Relaxed structures: Sn4As3S

In Sn4As3S, one Sn atom in 16 (next to 5 As and 1 S) was replaced by Fe or Pb. All runs used one cell of 32 atoms, in which the atoms and the lattice relaxed.

Sn4As3S (Cmmm), relaxed in r2SCAN+rVV10:
{"group": "Cmmm", "cell": {"a": 8.086, "b": 11.52, "c": 4.038}, "sites": [["As", "2d", 0, 0, 0.5], ["As", "4e", 0.25, 0.25, 0], ["S", "2c", 0, 0.5, 0.5], ["Sn", "4g", 0.2479, 0, 0], ["Sn", "4j", 0, 0.2465, 0.5]]}

Fe substituting for Sn (next to 5 As and 1 S) in Sn4As3S (Cmmm), 1 in 16, spin-polarized, relaxed in r2SCAN:
{"group": "Fmm2", "cell": {"a": 8.069, "b": 16.153, "c": 22.972}, "sites": [["As", "4a", 0, 0, 0.3819], ["As", "4a", 0, 0, 0.8899], ["As", "8c", 0, 0.2489, 0.633], ["As", "16e", 0.2293, 0.1171, 0.007], ["As", "16e", 0.2497, 0.1245, 0.7573], ["Fe", "4a", 0, 0, 0.0105], ["S", "4a", 0, 0, 0.1164], ["S", "4a", 0, 0, 0.6296], ["S", "8c", 0, 0.249, 0.3844], ["Sn", "4a", 0, 0, 0.2636], ["Sn", "4a", 0, 0, 0.5105], ["Sn", "4a", 0, 0, 0.7674], ["Sn", "8c", 0, 0.2453, 0.5074], ["Sn", "8c", 0, 0.2496, 0.7544], ["Sn", "16e", 0.2475, 0.1257, 0.131], ["Sn", "16e", 0.2498, 0.1236, 0.8839]]}

Fe substituting for Sn (next to 5 As and 1 S) in Sn4As3S (Cmmm), 1 in 16, spin-polarized, relaxed in PBEsol:
{"group": "Fmm2", "cell": {"a": 8.003, "b": 16.007, "c": 22.731}, "sites": [["As", "4a", 0, 0, 0.383], ["As", "4a", 0, 0, 0.9034], ["As", "8c", 0, 0.2469, 0.6331], ["As", "16e", 0.2129, 0.1092, 0.0073], ["As", "16e", 0.2499, 0.1253, 0.7582], ["Fe", "4a", 0, 0, 0.009], ["S", "4a", 0, 0, 0.1083], ["S", "4a", 0, 0, 0.6383], ["S", "8c", 0, 0.246, 0.3821], ["Sn", "4a", 0, 0, 0.2621], ["Sn", "4a", 0, 0, 0.5073], ["Sn", "4a", 0, 0, 0.7574], ["Sn", "8c", 0, 0.2454, 0.5081], ["Sn", "8c", 0, 0.2498, 0.7562], ["Sn", "16e", 0.2459, 0.1253, 0.1305], ["Sn", "16e", 0.2474, 0.1237, 0.8832]]}

Fe substituting for Sn (next to 5 As and 1 S) in Sn4As3S (Cmmm), 1 in 16, spin-polarized, relaxed in r2SCAN+rVV10:
{"group": "Fmm2", "cell": {"a": 8.039, "b": 16.082, "c": 22.817}, "sites": [["As", "4a", 0, 0, 0.3822], ["As", "4a", 0, 0, 0.8908], ["As", "8c", 0, 0.2491, 0.633], ["As", "16e", 0.2287, 0.1173, 0.007], ["As", "16e", 0.2497, 0.1246, 0.7573], ["Fe", "4a", 0, 0, 0.0099], ["S", "4a", 0, 0, 0.1163], ["S", "4a", 0, 0, 0.6315], ["S", "8c", 0, 0.2487, 0.3833], ["Sn", "4a", 0, 0, 0.2626], ["Sn", "4a", 0, 0, 0.5098], ["Sn", "4a", 0, 0, 0.7659], ["Sn", "8c", 0, 0.245, 0.5079], ["Sn", "8c", 0, 0.2498, 0.7554], ["Sn", "16e", 0.248, 0.1257, 0.1311], ["Sn", "16e", 0.2496, 0.1237, 0.8837]]}

Pb substituting for Sn (next to 5 As and 1 S) in Sn4As3S (Cmmm), 1 in 16, relaxed in r2SCAN (doubtful: the cells may differ in a second way, such as a distortion that only some of them made, so their differences needn't come from the stated change):
{"group": "Fmm2", "cell": {"a": 8.114, "b": 16.276, "c": 23.424}, "sites": [["As", "4a", 0, 0, 0.381], ["As", "4a", 0, 0, 0.8795], ["As", "8c", 0, 0.2494, 0.131], ["As", "16e", 0.2428, 0.1295, 0.5051], ["As", "16e", 0.2499, 0.1244, 0.7556], ["Pb", "4a", 0, 0, 0.0102], ["S", "4a", 0, 0, 0.1336], ["S", "4a", 0, 0, 0.6251], ["S", "8c", 0, 0.2485, 0.8755], ["Sn", "4a", 0, 0, 0.2629], ["Sn", "4a", 0, 0, 0.5095], ["Sn", "4a", 0, 0, 0.7641], ["Sn", "8c", 0, 0.2488, 0.0153], ["Sn", "8c", 0, 0.2498, 0.7612], ["Sn", "16e", 0.2496, 0.1263, 0.134], ["Sn", "16e", 0.2497, 0.1235, 0.3834]]}

Pb substituting for Sn (next to 5 As and 1 S) in Sn4As3S (Cmmm), 1 in 16, relaxed in PBEsol:
{"group": "Fmm2", "cell": {"a": 8.075, "b": 16.163, "c": 23.001}, "sites": [["As", "4a", 0, 0, 0.1199], ["As", "4a", 0, 0, 0.6173], ["As", "8c", 0, 0.2492, 0.8678], ["As", "16e", 0.2424, 0.1283, 0.4932], ["As", "16e", 0.2499, 0.125, 0.2428], ["Pb", "4a", 0, 0, 0.9916], ["S", "4a", 0, 0, 0.37], ["S", "4a", 0, 0, 0.8633], ["S", "8c", 0, 0.2483, 0.1191], ["Sn", "4a", 0, 0, 0.2401], ["Sn", "4a", 0, 0, 0.4932], ["Sn", "4a", 0, 0, 0.7408], ["Sn", "8c", 0, 0.2481, 0.9897], ["Sn", "8c", 0, 0.2499, 0.7423], ["Sn", "16e", 0.2493, 0.126, 0.3671], ["Sn", "16e", 0.2498, 0.1242, 0.1173]]}

Pb substituting for Sn (next to 5 As and 1 S) in Sn4As3S (Cmmm), 1 in 16, relaxed in r2SCAN+rVV10 (doubtful: the cells may differ in a second way, such as a distortion that only some of them made, so their differences needn't come from the stated change):
{"group": "Fmm2", "cell": {"a": 8.09, "b": 16.211, "c": 23.156}, "sites": [["As", "4a", 0, 0, 0.3819], ["As", "4a", 0, 0, 0.8799], ["As", "8c", 0, 0.2492, 0.1316], ["As", "16e", 0.2426, 0.1289, 0.506], ["As", "16e", 0.25, 0.1248, 0.7564], ["Pb", "4a", 0, 0, 0.0094], ["S", "4a", 0, 0, 0.1359], ["S", "4a", 0, 0, 0.6273], ["S", "8c", 0, 0.2482, 0.8777], ["Sn", "4a", 0, 0, 0.2607], ["Sn", "4a", 0, 0, 0.5078], ["Sn", "4a", 0, 0, 0.7622], ["Sn", "8c", 0, 0.2486, 0.0133], ["Sn", "8c", 0, 0.2499, 0.7597], ["Sn", "16e", 0.2496, 0.1263, 0.6334], ["Sn", "16e", 0.25, 0.1237, 0.3829]]}
